Relaxed structures: YSc2InN4

Biaxial strain was applied to YSc2InN4 in the (001) plane. Positive strain is tensile. Indices refer to the conventional cell of the ordered crystal (Cmmm). On the tetragonal axes of the simpler crystal in which Y and In aren't told apart, (001) is of the type {100}. The atoms and the rest of the lattice relaxed, so that the only stress is the imposed one.

YSc2InN4 (Cmmm), relaxed in WC (GPAW):
{"group": "Cmmm", "cell": {"a": 6.457, "b": 9.316, "c": 3.277}, "sites": [["In", "2b", 0, 0.5, 0], ["N", "4h", 0.2475, 0.5, 0.5], ["N", "4i", 0, 0.2477, 0], ["Sc", "4f", 0.25, 0.25, 0.5], ["Y", "2a", 0, 0, 0]]}

YSc2InN4 (Cmmm), relaxed in revTPSS (VASP):
{"group": "Cmmm", "cell": {"a": 6.523, "b": 9.387, "c": 3.309}, "sites": [["In", "2b", 0, 0.5, 0], ["N", "4h", 0.2478, 0.5, 0.5], ["N", "4i", 0, 0.2481, 0], ["Sc", "4f", 0.25, 0.25, 0.5], ["Y", "2a", 0, 0, 0]]}

YSc2InN4 (Cmmm), relaxed in sX-LDA (VASP):
{"group": "Cmmm", "cell": {"a": 6.441, "b": 9.246, "c": 3.259}, "sites": [["In", "2b", 0, 0.5, 0], ["N", "4h", 0.2468, 0.5, 0.5], ["N", "4i", 0, 0.2489, 0], ["Sc", "4f", 0.25, 0.25, 0.5], ["Y", "2a", 0, 0, 0]]}

YSc2InN4 (Cmmm), -0.5% biaxial strain in the (001) plane, relaxed in r2SCAN (VASP):
{"group": "Cmmm", "cell": {"a": 6.486, "b": 9.332, "c": 3.309}, "sites": [["In", "2b", 0, 0.5, 0], ["N", "4h", 0.2468, 0.5, 0.5], ["N", "4i", 0, 0.2488, 0], ["Sc", "4f", 0.25, 0.25, 0.5], ["Y", "2a", 0, 0, 0]]}

YSc2InN4 (Cmmm), -0.5% biaxial strain in the (001) plane, relaxed in PBEsol (Quantum ESPRESSO):
{"group": "Cmmm", "cell": {"a": 6.425, "b": 9.275, "c": 3.286}, "sites": [["In", "2b", 0, 0.5, 0], ["N", "4h", 0.2472, 0.5, 0.5], ["N", "4i", 0, 0.2481, 0], ["Sc", "4f", 0.25, 0.25, 0.5], ["Y", "2a", 0, 0, 0]]}

YSc2InN4 (Cmmm), -0.5% biaxial strain in the (001) plane, relaxed in WC (GPAW):
{"group": "Cmmm", "cell": {"a": 6.425, "b": 9.268, "c": 3.286}, "sites": [["In", "2b", 0, 0.5, 0], ["N", "4h", 0.2477, 0.5, 0.5], ["N", "4i", 0, 0.248, 0], ["Sc", "4f", 0.25, 0.25, 0.5], ["Y", "2a", 0, 0, 0]]}

YSc2InN4 (Cmmm), -0.5% biaxial strain in the (001) plane, relaxed in revTPSS (VASP):
{"group": "Cmmm", "cell": {"a": 6.491, "b": 9.34, "c": 3.317}, "sites": [["In", "2b", 0, 0.5, 0], ["N", "4h", 0.248, 0.5, 0.5], ["N", "4i", 0, 0.2484, 0], ["Sc", "4f", 0.25, 0.25, 0.5], ["Y", "2a", 0, 0, 0]]}

YSc2InN4 (Cmmm), -0.5% biaxial strain in the (001) plane, relaxed in HSE06 (VASP):
{"group": "Cmmm", "cell": {"a": 6.464, "b": 9.294, "c": 3.297}, "sites": [["In", "2b", 0, 0.5, 0], ["N", "4h", 0.2469, 0.5, 0.5], ["N", "4i", 0, 0.2489, 0], ["Sc", "4f", 0.25, 0.25, 0.5], ["Y", "2a", 0, 0, 0]]}

YSc2InN4 (Cmmm), -0.5% biaxial strain in the (001) plane, relaxed in sX-LDA (VASP):
{"group": "Cmmm", "cell": {"a": 6.409, "b": 9.2, "c": 3.268}, "sites": [["In", "2b", 0, 0.5, 0], ["N", "4h", 0.247, 0.5, 0.5], ["N", "4i", 0, 0.2492, 0], ["Sc", "4f", 0.25, 0.25, 0.5], ["Y", "2a", 0, 0, 0]]}

YSc2InN4 (Cmmm), +0.5% biaxial strain in the (001) plane, relaxed in r2SCAN (VASP):
{"group": "Cmmm", "cell": {"a": 6.552, "b": 9.426, "c": 3.292}, "sites": [["In", "2b", 0, 0.5, 0], ["N", "4h", 0.2463, 0.5, 0.5], ["N", "4i", 0, 0.2482, 0], ["Sc", "4f", 0.25, 0.25, 0.5], ["Y", "2a", 0, 0, 0]]}

YSc2InN4 (Cmmm), +0.5% biaxial strain in the (001) plane, relaxed in PBEsol (Quantum ESPRESSO):
{"group": "Cmmm", "cell": {"a": 6.49, "b": 9.368, "c": 3.268}, "sites": [["In", "2b", 0, 0.5, 0], ["N", "4h", 0.2467, 0.5, 0.5], ["N", "4i", 0, 0.2475, 0], ["Sc", "4f", 0.25, 0.25, 0.5], ["Y", "2a", 0, 0, 0]]}

YSc2InN4 (Cmmm), +0.5% biaxial strain in the (001) plane, relaxed in WC (GPAW):
{"group": "Cmmm", "cell": {"a": 6.49, "b": 9.362, "c": 3.268}, "sites": [["In", "2b", 0, 0.5, 0], ["N", "4h", 0.2472, 0.5, 0.5], ["N", "4i", 0, 0.2474, 0], ["Sc", "4f", 0.25, 0.25, 0.5], ["Y", "2a", 0, 0, 0]]}

YSc2InN4 (Cmmm), +0.5% biaxial strain in the (001) plane, relaxed in revTPSS (VASP):
{"group": "Cmmm", "cell": {"a": 6.556, "b": 9.434, "c": 3.3}, "sites": [["In", "2b", 0, 0.5, 0], ["N", "4h", 0.2476, 0.5, 0.5], ["N", "4i", 0, 0.2478, 0], ["Sc", "4f", 0.25, 0.25, 0.5], ["Y", "2a", 0, 0, 0]]}

YSc2InN4 (Cmmm), +0.5% biaxial strain in the (001) plane, relaxed in HSE06 (VASP):
{"group": "Cmmm", "cell": {"a": 6.529, "b": 9.387, "c": 3.28}, "sites": [["In", "2b", 0, 0.5, 0], ["N", "4h", 0.2464, 0.5, 0.5], ["N", "4i", 0, 0.2483, 0], ["Sc", "4f", 0.25, 0.25, 0.5], ["Y", "2a", 0, 0, 0]]}

YSc2InN4 (Cmmm), +0.5% biaxial strain in the (001) plane, relaxed in sX-LDA (VASP):
{"group": "Cmmm", "cell": {"a": 6.474, "b": 9.293, "c": 3.251}, "sites": [["In", "2b", 0, 0.5, 0], ["N", "4h", 0.2466, 0.5, 0.5], ["N", "4i", 0, 0.2486, 0], ["Sc", "4f", 0.25, 0.25, 0.5], ["Y", "2a", 0, 0, 0]]}

YSc2InN4 (Cmmm), +1% biaxial strain in the (001) plane, relaxed in r2SCAN (VASP):
{"group": "Cmmm", "cell": {"a": 6.584, "b": 9.473, "c": 3.284}, "sites": [["In", "2b", 0, 0.5, 0], ["N", "4h", 0.2461, 0.5, 0.5], ["N", "4i", 0, 0.2479, 0], ["Sc", "4f", 0.25, 0.25, 0.5], ["Y", "2a", 0, 0, 0]]}

YSc2InN4 (Cmmm), +1% biaxial strain in the (001) plane, relaxed in PBEsol (Quantum ESPRESSO):
{"group": "Cmmm", "cell": {"a": 6.522, "b": 9.415, "c": 3.26}, "sites": [["In", "2b", 0, 0.5, 0], ["N", "4h", 0.2465, 0.5, 0.5], ["N", "4i", 0, 0.2472, 0], ["Sc", "4f", 0.25, 0.25, 0.5], ["Y", "2a", 0, 0, 0]]}

YSc2InN4 (Cmmm), +1% biaxial strain in the (001) plane, relaxed in WC (GPAW):
{"group": "Cmmm", "cell": {"a": 6.522, "b": 9.408, "c": 3.26}, "sites": [["In", "2b", 0, 0.5, 0], ["N", "4h", 0.247, 0.5, 0.5], ["N", "4i", 0, 0.2471, 0], ["Sc", "4f", 0.25, 0.25, 0.5], ["Y", "2a", 0, 0, 0]]}

YSc2InN4 (Cmmm), +1% biaxial strain in the (001) plane, relaxed in revTPSS (VASP):
{"group": "Cmmm", "cell": {"a": 6.589, "b": 9.481, "c": 3.292}, "sites": [["In", "2b", 0, 0.5, 0], ["N", "4h", 0.2474, 0.5, 0.5], ["N", "4i", 0, 0.2475, 0], ["Sc", "4f", 0.25, 0.25, 0.5], ["Y", "2a", 0, 0, 0]]}

YSc2InN4 (Cmmm), +1% biaxial strain in the (001) plane, relaxed in HSE06 (VASP):
{"group": "Cmmm", "cell": {"a": 6.562, "b": 9.434, "c": 3.272}, "sites": [["In", "2b", 0, 0.5, 0], ["N", "4h", 0.2462, 0.5, 0.5], ["N", "4i", 0, 0.2481, 0], ["Sc", "4f", 0.25, 0.25, 0.5], ["Y", "2a", 0, 0, 0]]}

YSc2InN4 (Cmmm), +1% biaxial strain in the (001) plane, relaxed in sX-LDA (VASP):
{"group": "Cmmm", "cell": {"a": 6.506, "b": 9.339, "c": 3.242}, "sites": [["In", "2b", 0, 0.5, 0], ["N", "4h", 0.2463, 0.5, 0.5], ["N", "4i", 0, 0.2483, 0], ["Sc", "4f", 0.25, 0.25, 0.5], ["Y", "2a", 0, 0, 0]]}

YSc2InN4 (Cmmm), +1% biaxial strain in the (001) plane, other dimensions held, relaxed in r2SCAN (VASP):
{"group": "Cmmm", "cell": {"a": 6.584, "b": 9.473, "c": 3.301}, "sites": [["In", "2b", 0, 0.5, 0], ["N", "4h", 0.2463, 0.5, 0.5], ["N", "4i", 0, 0.2481, 0], ["Sc", "4f", 0.25, 0.25, 0.5], ["Y", "2a", 0, 0, 0]]}

YSc2InN4 (Cmmm), +1% biaxial strain in the (001) plane, other dimensions held, relaxed in PBEsol (Quantum ESPRESSO):
{"group": "Cmmm", "cell": {"a": 6.522, "b": 9.415, "c": 3.277}, "sites": [["In", "2b", 0, 0.5, 0], ["N", "4h", 0.2467, 0.5, 0.5], ["N", "4i", 0, 0.2473, 0], ["Sc", "4f", 0.25, 0.25, 0.5], ["Y", "2a", 0, 0, 0]]}

YSc2InN4 (Cmmm), +1% biaxial strain in the (001) plane, other dimensions held, relaxed in WC (GPAW):
{"group": "Cmmm", "cell": {"a": 6.522, "b": 9.408, "c": 3.277}, "sites": [["In", "2b", 0, 0.5, 0], ["N", "4h", 0.2472, 0.5, 0.5], ["N", "4i", 0, 0.2472, 0], ["Sc", "4f", 0.25, 0.25, 0.5], ["Y", "2a", 0, 0, 0]]}

YSc2InN4 (Cmmm), +1% biaxial strain in the (001) plane, other dimensions held, relaxed in revTPSS (VASP):
{"group": "Cmmm", "cell": {"a": 6.589, "b": 9.481, "c": 3.309}, "sites": [["In", "2b", 0, 0.5, 0], ["N", "4h", 0.2475, 0.5, 0.5], ["N", "4i", 0, 0.2477, 0], ["Sc", "4f", 0.25, 0.25, 0.5], ["Y", "2a", 0, 0, 0]]}

YSc2InN4 (Cmmm), +1% biaxial strain in the (001) plane, other dimensions held, relaxed in HSE06 (VASP):
{"group": "Cmmm", "cell": {"a": 6.562, "b": 9.434, "c": 3.288}, "sites": [["In", "2b", 0, 0.5, 0], ["N", "4h", 0.2464, 0.5, 0.5], ["N", "4i", 0, 0.2482, 0], ["Sc", "4f", 0.25, 0.25, 0.5], ["Y", "2a", 0, 0, 0]]}

YSc2InN4 (Cmmm), +1% biaxial strain in the (001) plane, other dimensions held, relaxed in sX-LDA (VASP):
{"group": "Cmmm", "cell": {"a": 6.506, "b": 9.339, "c": 3.259}, "sites": [["In", "2b", 0, 0.5, 0], ["N", "4h", 0.2465, 0.5, 0.5], ["N", "4i", 0, 0.2485, 0], ["Sc", "4f", 0.25, 0.25, 0.5], ["Y", "2a", 0, 0, 0]]}
